Relaxed structures: TiMoC

In TiMoC, every C atom was replaced by N, Si or Ge. Each began in the structure of TiMoC, and the atoms and the lattice relaxed within its symmetry.

TiMoC (P3m1), relaxed in TPSS (VASP):
{"group": "P3m1", "cell": {"a": 3.004, "c": 4.808}, "sites": [["C", "1a", 0, 0, 0.0021], ["Mo", "1c", "2/3", "1/3", 0.7448], ["Ti", "1b", "1/3", "2/3", 0.2531]]}

TiMoN (P3m1), relaxed in TPSS (VASP):
{"group": "P3m1", "cell": {"a": 3.007, "c": 4.675}, "sites": [["Mo", "1c", "2/3", "1/3", 0.7448], ["N", "1a", 0, 0, 0.0073], ["Ti", "1b", "1/3", "2/3", 0.2479]]}

TiMoSi (P3m1), unstable to distortion according to a learned potential, relaxed in TPSS (VASP):
{"group": "P3m1", "cell": {"a": 3.095, "c": 5.687}, "sites": [["Mo", "1c", "2/3", "1/3", 0.681], ["Si", "1a", 0, 0, 0.9896], ["Ti", "1b", "1/3", "2/3", 0.3295]]}

TiMoGe (P3m1), relaxed in TPSS (VASP):
{"group": "P3m1", "cell": {"a": 3.103, "c": 5.905}, "sites": [["Ge", "1a", 0, 0, 0.9917], ["Mo", "1c", "2/3", "1/3", 0.6703], ["Ti", "1b", "1/3", "2/3", 0.3379]]}

TiMoN (P3m1), held on the lattice of TiMoC, relaxed in PBEsol (Quantum ESPRESSO):
{"group": "P3m1", "cell": {"a": 2.987, "c": 4.777}, "sites": [["Mo", "1c", "2/3", "1/3", 0.7507], ["N", "1a", 0, 0, 0.0063], ["Ti", "1b", "1/3", "2/3", 0.243]]}

TiMoN (P3m1), held on the lattice of TiMoC, relaxed in TPSS (VASP):
{"group": "P3m1", "cell": {"a": 3.003, "c": 4.809}, "sites": [["Mo", "1c", "2/3", "1/3", 0.7458], ["N", "1a", 0, 0, 0.0073], ["Ti", "1b", "1/3", "2/3", 0.2469]]}
